Relaxed structures: GaAl5P6

In GaAl5P6, every P atom was replaced by As or Sb. Each began in the structure of GaAl5P6, and the atoms and the lattice relaxed within its symmetry.

GaAl5P6 (C222), relaxed in r2SCAN (our DFT code):
{"group": "C222", "cell": {"a": 5.475, "b": 16.424, "c": 5.475}, "sites": [["Al", "2c", 0, 0.5, 0.5], ["Al", "4g", 0, 0.3334, 0], ["Al", "4h", 0, 0.1665, 0.5], ["Ga", "2a", 0, 0, 0], ["P", "4k", 0.25, 0.25, 0.2504], ["P", "8l", 0.25, 0.4167, 0.75]]}

GaAl5P6 (C222), relaxed in PBEsol (our DFT code):
{"group": "C222", "cell": {"a": 5.466, "b": 16.397, "c": 5.466}, "sites": [["Al", "2c", 0, 0.5, 0.5], ["Al", "4g", 0, 0.3334, 0], ["Al", "4h", 0, 0.1665, 0.5], ["Ga", "2a", 0, 0, 0], ["P", "4k", 0.25, 0.25, 0.2505], ["P", "8l", 0.2498, 0.0832, 0.7504]]}

GaAl5P6 (C222), relaxed in rev-vdW-DF2 (CP2K):
{"group": "C222", "cell": {"a": 5.499, "b": 16.497, "c": 5.499}, "sites": [["Al", "2c", 0, 0.5, 0.5], ["Al", "4g", 0, 0.3333, 0], ["Al", "4h", 0, 0.1667, 0.5], ["Ga", "2a", 0, 0, 0], ["P", "4k", 0.25, 0.25, 0.2501], ["P", "8l", 0.249, 0.4163, 0.749]]}

GaAl5As6 (C222), relaxed in r2SCAN (our DFT code):
{"group": "C222", "cell": {"a": 5.677, "b": 17.029, "c": 5.677}, "sites": [["Al", "2c", 0, 0.5, 0.5], ["Al", "4g", 0, 0.3333, 0], ["Al", "4h", 0, 0.1666, 0.5], ["As", "4k", 0.25, 0.25, 0.2503], ["As", "8l", 0.2497, 0.4166, 0.7498], ["Ga", "2a", 0, 0, 0]]}

GaAl5As6 (C222), relaxed in PBEsol (our DFT code):
{"group": "C222", "cell": {"a": 5.673, "b": 17.017, "c": 5.673}, "sites": [["Al", "2c", 0, 0.5, 0.5], ["Al", "4g", 0, 0.3333, 0], ["Al", "4h", 0, 0.1665, 0.5], ["As", "4k", 0.25, 0.25, 0.2505], ["As", "8l", 0.2499, 0.4167, 0.7501], ["Ga", "2a", 0, 0, 0]]}

GaAl5As6 (C222), relaxed in rev-vdW-DF2 (CP2K):
{"group": "C222", "cell": {"a": 5.736, "b": 17.207, "c": 5.736}, "sites": [["Al", "2c", 0, 0.5, 0.5], ["Al", "4g", 0, 0.3333, 0], ["Al", "4h", 0, 0.1668, 0.5], ["As", "4k", 0.25, 0.25, 0.25], ["As", "8l", 0.2488, 0.4162, 0.7488], ["Ga", "2a", 0, 0, 0]]}

GaAl5Sb6 (C222), relaxed in r2SCAN (our DFT code):
{"group": "C222", "cell": {"a": 6.171, "b": 18.51, "c": 6.171}, "sites": [["Al", "2c", 0, 0.5, 0.5], ["Al", "4g", 0, 0.3334, 0], ["Al", "4h", 0, 0.1663, 0.5], ["Ga", "2a", 0, 0, 0], ["Sb", "4k", 0.25, 0.25, 0.2507], ["Sb", "8l", 0.2494, 0.0831, 0.7508]]}

GaAl5Sb6 (C222), relaxed in PBEsol (our DFT code):
{"group": "C222", "cell": {"a": 6.151, "b": 18.448, "c": 6.151}, "sites": [["Al", "2c", 0, 0.5, 0.5], ["Al", "4g", 0, 0.3334, 0], ["Al", "4h", 0, 0.1663, 0.5], ["Ga", "2a", 0, 0, 0], ["Sb", "4k", 0.25, 0.25, 0.2508], ["Sb", "8l", 0.2492, 0.083, 0.7511]]}

GaAl5Sb6 (C222), relaxed in rev-vdW-DF2 (CP2K):
{"group": "C222", "cell": {"a": 6.224, "b": 18.669, "c": 6.224}, "sites": [["Al", "2c", 0, 0.5, 0.5], ["Al", "4g", 0, 0.3334, 0], ["Al", "4h", 0, 0.1666, 0.5], ["Ga", "2a", 0, 0, 0], ["Sb", "4k", 0.25, 0.25, 0.2503], ["Sb", "8l", 0.2498, 0.4166, 0.7499]]}

GaAl5As6 (C222), held on the lattice of GaAl5P6, relaxed in r2SCAN (our DFT code):
{"group": "C222", "cell": {"a": 5.475, "b": 16.424, "c": 5.475}, "sites": [["Al", "2c", 0, 0.5, 0.5], ["Al", "4g", 0, 0.3333, 0], ["Al", "4h", 0, 0.1665, 0.5], ["As", "4k", 0.25, 0.25, 0.2505], ["As", "8l", 0.2498, 0.4166, 0.75], ["Ga", "2a", 0, 0, 0]]}

GaAl5As6 (C222), held on the lattice of GaAl5P6, relaxed in PBEsol (our DFT code):
{"group": "C222", "cell": {"a": 5.466, "b": 16.397, "c": 5.466}, "sites": [["Al", "2c", 0, 0.5, 0.5], ["Al", "4g", 0, 0.3332, 0], ["Al", "4h", 0, 0.1664, 0.5], ["As", "4k", 0.25, 0.25, 0.2508], ["As", "8l", 0.2499, 0.4167, 0.7503], ["Ga", "2a", 0, 0, 0]]}

GaAl5As6 (C222), held on the lattice of GaAl5P6, relaxed in rev-vdW-DF2 (CP2K):
{"group": "C222", "cell": {"a": 5.499, "b": 16.497, "c": 5.499}, "sites": [["Al", "2c", 0, 0.5, 0.5], ["Al", "4g", 0, 0.3332, 0], ["Al", "4h", 0, 0.1667, 0.5], ["As", "4k", 0.25, 0.25, 0.2502], ["As", "8l", 0.249, 0.4163, 0.749], ["Ga", "2a", 0, 0, 0]]}
